Computed properties of MoCo3SiGe3 (P1)

This crystal was modelled from MoCo3Si4 (R3; itself made from CoSi by substitution) by replacing 75% of the Si by Ge in an ordered pattern.

VASP relaxed the cell in r2SCAN, with PBE PAW potentials (Si, Co, Ge_d, Mo_sv), a 500 eV cutoff, Gaussian smearing of 0.1 eV. A copy was also relaxed with PBEsol (VASP) and the machine-learned potential PET-OMat-S.

Computing times, on virtual CPUs of a shared Intel Xeon server
Method | k-points | One run
r2SCAN (VASP) | 9×9×9 | not given
r2SCAN (GPAW) | 9×9×9 | 14 min on 8 CPUs
PBEsol (VASP) | 9×9×9 | not given
rMS-RPBEl (VASP) | 9×9×9 | not given
PET-OMat-S | n/a | under 1 s on 1 CPU
One run is the wall time to compute the 8-atom cell from scratch, at fixed geometry with those k-points, plus any analysis of its bands, orbitals and charges, which differs between methods.

The properties listed below are for a state with no moment on Co. The density of states is a broadened average over interpolated bands, and can be 20% or more from the value at the Fermi level itself.

data_MoCo3SiGe3
_symmetry_space_group_name_H-M 'P1'
_symmetry_Int_Tables_number 1
_cell_length_a 4.668
_cell_length_b 4.687
_cell_length_c 4.696
_cell_angle_alpha 89.23
_cell_angle_beta 88.93
_cell_angle_gamma 89.69
loop_
_atom_site_label
_atom_site_fract_x
_atom_site_fract_y
_atom_site_fract_z
Si1 0.6524 0.1715 0.3438
Ge1 0.1645 0.3436 0.652
Ge2 0.35 0.65 0.1718
Ge3 0.8308 0.8358 0.8318
Co1 0.3792 0.8713 0.6276
Co2 0.8557 0.6285 0.3744
Co3 0.6333 0.3675 0.8621
Mo1 0.134 0.1317 0.1365

Property | r2SCAN | PBEsol | PET-OMat-S
Formation energy (eV/atom) | −0.047 | −0.256 | −0.185
Volume per atom (Å³) | 12.84 | 12.70 | 13.22
Bulk modulus (GPa) | n/a | n/a | 157
Density of states within 0.4 eV of E_F (states/eV per atom) | 0.77 | 0.84 | n/a

It has no band gap in r2SCAN, and the states at the Fermi level are mainly Co d.

At 0 K, PET-OMat-S finds no imaginary vibration in a supercell of 64 atoms. Its r2SCAN energy of mixing from MoCo3Si4 and MoCo3Ge4 in the R3 structure is +35 meV/atom.